Relaxed structures: Si

Biaxial strain was applied to pure Si in the (001) plane. Positive strain is tensile. The atoms and the rest of the lattice relaxed, so that the only stress is the imposed one.

Si (I41/amd), -1% biaxial strain in the (001) plane, relaxed in PBEsol (VASP):
{"group": "I4_1/amd", "origin": 2, "cell": {"a": 4.721, "c": 2.659}, "sites": [["Si", "4a", 0, 0.25, 0.875]]}

Si (I41/amd), +1% biaxial strain in the (001) plane, relaxed in PBEsol (VASP):
{"group": "I4_1/amd", "origin": 2, "cell": {"a": 4.816, "c": 2.613}, "sites": [["Si", "4a", 0, 0.25, 0.875]]}

Si (I41/amd), +2% biaxial strain in the (001) plane, relaxed in PBEsol (VASP):
{"group": "I4_1/amd", "origin": 2, "cell": {"a": 4.864, "c": 2.598}, "sites": [["Si", "4a", 0, 0.25, 0.875]]}

Si (I41/amd), +2% biaxial strain in the (001) plane, other dimensions held, relaxed in PBEsol (VASP):
{"group": "I4_1/amd", "origin": 2, "cell": {"a": 4.864, "c": 2.643}, "sites": [["Si", "4a", 0, 0.25, 0.875]]}
